Relaxed structures: Cu2InGaO4

In Cu2InGaO4, one In atom in 4 was replaced by Ge or Sn. All runs used one cell of 32 atoms, in which the atoms and the lattice relaxed.

Cu2InGaO4 (started in Imm2), relaxed in N12 (VASP):
{"group": "Cm", "cell": {"a": 6.284, "b": 22.93, "c": 3.126, "beta": 119.82}, "sites": [["Cu", "2a", 0.142, 0, 0.6421], ["Cu", "2a", 0.2012, 0.5, 0.7016], ["Cu", "4b", 0.3291, 0.2513, 0.329], ["Ga", "4b", 0.0001, 0.1254, 0], ["In", "4b", 0.4989, 0.1248, 0.9989], ["O", "4b", 0.1486, 0.0806, 0.6485], ["O", "4b", 0.1913, 0.4198, 0.6914], ["O", "4b", 0.3095, 0.1707, 0.3094], ["O", "4b", 0.3509, 0.3311, 0.351]]}

Cu2InGaO4 (Imm2), relaxed in r2SCAN+rVV10 (our DFT code):
{"group": "Imm2", "cell": {"a": 3.115, "b": 22.934, "c": 5.441}, "sites": [["Cu", "2a", 0, 0, 0.7043], ["Cu", "2b", 0, 0.5, 0.6384], ["Cu", "4d", 0, 0.2505, 0.3293], ["Ga", "4d", 0, 0.1257, 0.0001], ["In", "4d", 0, 0.3755, 0.9992], ["O", "4d", 0, 0.0798, 0.6929], ["O", "4d", 0, 0.1705, 0.3092], ["O", "4d", 0, 0.3303, 0.351], ["O", "4d", 0, 0.4197, 0.6471]]}

Cu2InGaO4 (Imm2), relaxed in HSE06 (our DFT code):
{"group": "Imm2", "cell": {"a": 3.142, "b": 22.956, "c": 5.469}, "sites": [["Cu", "2a", 0, 0, 0.6965], ["Cu", "2b", 0, 0.5, 0.6455], ["Cu", "4d", 0, 0.2505, 0.3295], ["Ga", "4d", 0, 0.1255, 0.0001], ["In", "4d", 0, 0.3753, 0.9993], ["O", "4d", 0, 0.0802, 0.6911], ["O", "4d", 0, 0.1701, 0.3101], ["O", "4d", 0, 0.3306, 0.3505], ["O", "4d", 0, 0.4194, 0.6483]]}

Ge substituting for In in Cu2InGaO4 (Imm2), 1 in 4, relaxed in r2SCAN (our DFT code):
32
Lattice="-6.2137 -0.0013 -0.0004 3.1065 0.0144 -5.3914 1.5512 -11.522 2.7246" pbc="T T T"
O -3.114 -1.815 -3.726
O 0.006 -1.806 -3.722
Ga -1.556 -8.616 -2.673
Ga 1.552 -8.614 -2.673
In -1.553 -2.854 -2.689
In 1.552 -2.889 -2.69
O -0.003 -7.654 -1.889
Cu -0.01 -5.792 -1.752
O -3.108 -7.625 -1.692
O -3.101 -3.933 -1.657
O -0.007 -3.948 -1.663
Cu -3.099 -5.772 -1.633
Cu -1.654 -11.499 -1.01
Cu 1.65 -11.493 -1.003
O -1.696 -9.638 -0.904
O 1.693 -9.634 -0.904
O -4.665 -1.838 -0.793
O -1.55 -1.826 -0.786
In -0.002 -8.655 0.028
Ge -3.109 -8.647 0.028
Ga -3.108 -2.869 0.003
Ga 0 -2.893 0.004
Cu -4.572 -5.761 0.844
Cu -1.644 -5.765 0.834
O -4.655 -3.919 0.803
O -1.559 -3.926 0.795
O -4.521 -7.633 0.94
O -1.696 -7.635 0.94
O -3.11 -9.652 1.754
Cu -3.117 -11.515 1.878
Cu 0.004 -11.499 2
O -0.001 -9.619 1.953

Ge substituting for In in Cu2InGaO4 (Imm2), 1 in 4, relaxed in PBEsol (our DFT code):
32
Lattice="-6.2212 -0.0017 -0.0006 3.1101 0.0132 -5.4015 1.5524 -11.488 2.727" pbc="T T T"
O -3.119 -1.807 -3.734
O 0.005 -1.796 -3.729
Ga -1.557 -8.591 -2.68
Ga 1.552 -8.589 -2.68
In 1.553 -2.882 -2.695
In -1.555 -2.847 -2.694
O -0.004 -7.621 -1.891
Cu -0.015 -5.775 -1.752
O -3.111 -7.598 -1.705
O -3.104 -3.928 -1.661
O -0.008 -3.943 -1.667
Cu -3.1 -5.758 -1.629
Cu -1.659 -11.467 -1.029
Cu 1.654 -11.46 -1.02
O -1.69 -9.621 -0.915
O 1.686 -9.616 -0.915
O -4.672 -1.828 -0.795
O -1.551 -1.817 -0.788
Ge -3.113 -8.624 0.025
In -0.002 -8.63 0.026
Ga -3.111 -2.86 0.002
Ga -0.001 -2.885 0.003
Cu -4.57 -5.744 0.839
Cu -1.652 -5.749 0.828
O -4.66 -3.913 0.804
O -1.562 -3.92 0.796
O -4.534 -7.6 0.943
O -1.692 -7.603 0.944
O -3.115 -9.63 1.769
Cu -3.127 -11.479 1.892
Cu 0.008 -11.466 2.01
O -0.001 -9.601 1.952

Ge substituting for In in Cu2InGaO4 (Imm2), 1 in 4, relaxed in N12 (VASP):
32
Lattice="-6.2103 0.0009 -0.0005 3.1047 0.0179 -5.3851 1.5546 -11.5063 2.7313" pbc="T T T"
O -3.107 -1.804 -3.714
O 0.009 -1.8 -3.71
Ga -1.555 -8.598 -2.664
Ga 1.548 -8.603 -2.664
In 1.557 -2.879 -2.685
In -1.549 -2.847 -2.681
O -0.002 -7.646 -1.876
O -3.108 -7.626 -1.69
Cu -3.102 -5.776 -1.653
Cu -0.002 -5.781 -1.748
O -3.096 -3.929 -1.659
O -0.001 -3.935 -1.663
Cu -1.624 -11.464 -0.988
Cu 1.627 -11.463 -0.98
O -1.689 -9.606 -0.898
O 1.684 -9.606 -0.897
O -4.656 -1.835 -0.79
O -1.545 -1.823 -0.782
Ge -3.108 -8.632 0.033
In -0.001 -8.636 0.035
Ga -3.101 -2.864 0.005
Ga 0.007 -2.892 0.009
O -4.65 -3.911 0.809
O -1.553 -3.925 0.801
O -4.522 -7.629 0.949
O -1.692 -7.638 0.949
Cu -4.583 -5.759 0.86
Cu -1.624 -5.773 0.853
O -3.11 -9.628 1.761
Cu -3.111 -11.489 1.89
Cu 0.009 -11.472 1.985
O -0.002 -9.596 1.951

Ge substituting for In in Cu2InGaO4 (Imm2), 1 in 4, relaxed in r2SCAN+rVV10 (our DFT code):
32
Lattice="-6.1865 -0.0013 -0.0003 3.093 0.0143 -5.3696 1.5444 -11.5142 2.7132" pbc="T T T"
O -3.1 -1.811 -3.711
O 0.005 -1.802 -3.706
Ga -1.549 -8.61 -2.662
Ga 1.545 -8.609 -2.662
In -1.546 -2.853 -2.678
In 1.545 -2.886 -2.679
O -0.003 -7.646 -1.882
O -3.094 -7.621 -1.689
Cu -0.01 -5.788 -1.746
O -3.087 -3.934 -1.651
O -0.007 -3.949 -1.656
Cu -3.086 -5.77 -1.634
Cu -1.641 -11.49 -1.004
Cu 1.637 -11.484 -0.997
O -1.687 -9.633 -0.902
O 1.684 -9.629 -0.902
O -4.645 -1.835 -0.789
O -1.544 -1.824 -0.783
Ge -3.095 -8.641 0.028
In -0.002 -8.648 0.028
Ga -3.094 -2.868 0.003
Ga 0 -2.89 0.004
Cu -4.556 -5.757 0.844
Cu -1.632 -5.761 0.835
O -4.635 -3.918 0.799
O -1.552 -3.925 0.792
O -4.503 -7.625 0.938
O -1.688 -7.627 0.939
O -3.096 -9.646 1.749
Cu -3.103 -11.506 1.871
O -0.001 -9.617 1.944
Cu 0.003 -11.492 1.985

Ge substituting for In in Cu2InGaO4 (Imm2), 1 in 4, relaxed in HSE06 (our DFT code):
32
Lattice="-6.2361 -0.0014 -0.0002 3.1179 0.0159 -5.4035 1.5566 -11.5277 2.7338" pbc="T T T"
O -3.123 -1.82 -3.724
O 0.003 -1.813 -3.722
Ga -1.561 -8.626 -2.677
Ga 1.557 -8.623 -2.676
In -1.559 -2.86 -2.694
In 1.557 -2.888 -2.695
O -0.004 -7.671 -1.892
Cu -0.015 -5.795 -1.769
O -3.118 -7.637 -1.685
Cu -3.107 -5.774 -1.668
O -3.112 -3.929 -1.667
O -0.006 -3.944 -1.671
Cu -1.637 -11.503 -0.96
Cu 1.633 -11.498 -0.958
O -1.705 -9.632 -0.891
O 1.701 -9.628 -0.892
O -4.681 -1.843 -0.799
O -1.557 -1.831 -0.792
In -0.002 -8.65 0.03
Ge -3.12 -8.646 0.03
Ga -3.119 -2.871 0.004
Ga 0 -2.889 0.005
O -4.674 -3.916 0.808
O -1.562 -3.921 0.802
O -4.535 -7.644 0.94
O -1.705 -7.645 0.94
Cu -4.609 -5.763 0.868
Cu -1.628 -5.766 0.859
O -3.12 -9.65 1.741
Cu -3.123 -11.522 1.848
Cu -0.001 -11.504 1.96
O -0.002 -9.615 1.953

Sn substituting for In in Cu2InGaO4 (Imm2), 1 in 4, relaxed in r2SCAN (our DFT code):
32
Lattice="-6.281 -0.0001 -0.0003 3.1402 0.0042 -5.466 1.5702 -11.5379 2.7418" pbc="T T T"
Cu -3.16 -0.012 -3.862
Cu 0.018 -0.008 -3.859
O -3.143 -1.848 -3.788
O 0.002 -1.843 -3.787
Ga -1.571 -8.63 -2.723
Ga 1.57 -8.629 -2.723
In -1.569 -2.865 -2.728
In 1.569 -2.881 -2.73
O -0.001 -7.642 -1.917
O -3.14 -7.615 -1.843
Cu -0.007 -5.785 -1.79
Cu -3.133 -5.762 -1.745
O -3.137 -3.923 -1.687
O -0.003 -3.939 -1.691
O -1.613 -9.692 -1.017
O 1.612 -9.689 -1.018
O -4.714 -1.859 -0.804
O -1.567 -1.843 -0.804
Cu -4.717 -0.014 -0.757
Sn -3.141 -8.671 0.015
In 0 -8.669 0.014
Ga -3.14 -2.889 -0.002
Ga -0.001 -2.902 -0.002
O -4.709 -3.913 0.814
O -1.572 -3.914 0.808
Cu -4.687 -5.745 0.908
Cu -1.595 -5.746 0.898
O -4.665 -7.608 1.018
O -1.616 -7.609 1.018
O -3.142 -9.686 1.886
Cu 0.006 -11.529 2.008
O 0 -9.654 1.954

Sn substituting for In in Cu2InGaO4 (Imm2), 1 in 4, relaxed in PBEsol (our DFT code):
32
Lattice="-6.2859 -0.0002 -0.0003 3.1427 0.0033 -5.4757 1.5713 -11.5021 2.7448" pbc="T T T"
Cu -3.162 -0.013 -3.884
Cu 0.018 -0.009 -3.881
O -3.146 -1.838 -3.795
O 0.002 -1.833 -3.794
Ga -1.572 -8.603 -2.729
Ga 1.571 -8.601 -2.729
In -1.57 -2.857 -2.733
In 1.57 -2.873 -2.735
O -3.142 -7.586 -1.853
O -0.001 -7.61 -1.919
Cu -0.008 -5.768 -1.792
Cu -3.134 -5.747 -1.744
O -3.139 -3.918 -1.691
O -0.004 -3.933 -1.696
O -1.608 -9.673 -1.025
O 1.607 -9.67 -1.026
O -4.718 -1.848 -0.806
O -1.568 -1.832 -0.805
Cu -4.72 -0.014 -0.743
Sn -3.143 -8.648 0.014
In 0 -8.642 0.013
Ga -3.142 -2.88 -0.002
Ga -0.001 -2.894 -0.003
O -4.712 -3.905 0.815
O -1.574 -3.906 0.809
Cu -4.686 -5.727 0.906
Cu -1.601 -5.728 0.894
O -4.674 -7.575 1.02
O -1.613 -7.575 1.019
O -3.144 -9.663 1.898
Cu 0.005 -11.493 2.022
O 0 -9.632 1.955

Sn substituting for In in Cu2InGaO4 (Imm2), 1 in 4, relaxed in N12 (VASP):
32
Lattice="-6.2779 0.0016 -0.0004 3.1386 0.0098 -5.4606 1.5726 -11.5253 2.7527" pbc="T T T"
O -3.13 -1.86 -3.774
O 0.017 -1.853 -3.774
Cu -3.158 -0.025 -3.83
Cu 0.015 -0.019 -3.829
Ga -1.58 -8.618 -2.706
Ga 1.559 -8.62 -2.707
In -1.552 -2.856 -2.719
In 1.579 -2.889 -2.728
O -0.01 -7.649 -1.901
O 3.13 -7.599 -1.826
Cu -0.008 -5.79 -1.787
Cu -3.129 -5.736 -1.753
O -3.119 -3.898 -1.686
O 0.007 -3.937 -1.692
O -1.619 -9.683 -1.001
O 1.599 -9.68 -1
O -4.702 -1.873 -0.81
O -1.55 -1.826 -0.807
Cu -4.718 -0.032 -0.786
Sn -3.148 -8.653 0.028
In -0.01 -8.65 0.026
Ga -3.124 -2.873 -0.003
Ga 0.015 -2.897 -0.002
O -4.694 -3.89 0.817
O -1.561 -3.89 0.799
Cu -4.688 -5.721 0.929
Cu -1.589 -5.723 0.911
O -4.675 -7.592 1.032
O -1.621 -7.593 1.032
O -3.149 -9.682 1.889
Cu 0.01 -11.492 1.993
O -0.009 -9.622 1.959

Sn substituting for In in Cu2InGaO4 (Imm2), 1 in 4, relaxed in r2SCAN+rVV10 (our DFT code):
32
Lattice="-6.2521 -0.0003 -0.0001 3.126 0.0044 -5.4442 1.5626 -11.5293 2.731" pbc="T T T"
O -3.128 -1.843 -3.773
O 0.002 -1.839 -3.772
Cu -3.143 -0.011 -3.84
Cu 0.017 -0.008 -3.84
Ga -1.564 -8.625 -2.712
Ga 1.563 -8.623 -2.712
In -1.562 -2.864 -2.717
In 1.561 -2.878 -2.719
O -0.001 -7.635 -1.909
O -3.126 -7.61 -1.838
Cu -0.006 -5.782 -1.783
Cu -3.12 -5.76 -1.744
O -3.123 -3.924 -1.681
O -0.003 -3.94 -1.684
O -1.605 -9.687 -1.012
O 1.605 -9.684 -1.013
O -4.692 -1.856 -0.801
O -1.561 -1.84 -0.801
Cu -4.691 -0.014 -0.758
Sn -3.126 -8.663 0.015
In 0 -8.662 0.015
Ga -3.126 -2.888 -0.002
Ga -0.001 -2.899 -0.003
O -4.688 -3.911 0.81
O -1.564 -3.912 0.804
Cu -4.669 -5.74 0.907
Cu -1.584 -5.741 0.898
O -4.645 -7.6 1.016
O -1.608 -7.6 1.015
O -3.126 -9.68 1.879
O 0 -9.65 1.946
Cu 0.001 -11.521 1.994

Sn substituting for In in Cu2InGaO4 (Imm2), 1 in 4, relaxed in HSE06 (our DFT code):
32
Lattice="-6.307 -0.0003 0.0001 3.1536 0.0064 -5.4728 1.5762 -11.5477 2.7495" pbc="T T T"
O -3.155 -1.852 -3.78
O 0.001 -1.849 -3.779
Cu -3.174 -0.01 -3.8
Cu 0.021 -0.007 -3.802
Ga -1.577 -8.644 -2.724
Ga 1.577 -8.643 -2.724
In -1.575 -2.873 -2.73
In 1.575 -2.886 -2.732
O -0.001 -7.662 -1.917
O -3.154 -7.63 -1.835
Cu -3.152 -5.765 -1.76
Cu -0.002 -5.792 -1.797
O -3.151 -3.92 -1.693
O -0.003 -3.938 -1.697
O -1.626 -9.688 -0.998
O 1.626 -9.686 -0.998
O -4.733 -1.863 -0.811
O -1.575 -1.847 -0.81
Cu -4.728 -0.016 -0.819
Sn -3.154 -8.667 0.017
In 0 -8.669 0.016
Ga -3.153 -2.887 0
Ga -0.001 -2.897 -0.001
O -4.73 -3.91 0.818
O -1.577 -3.91 0.812
Cu -4.711 -5.748 0.916
Cu -1.596 -5.749 0.912
O -4.68 -7.624 1.015
O -1.627 -7.624 1.014
O -3.153 -9.689 1.871
Cu -0.003 -11.537 1.964
O -0.001 -9.654 1.952
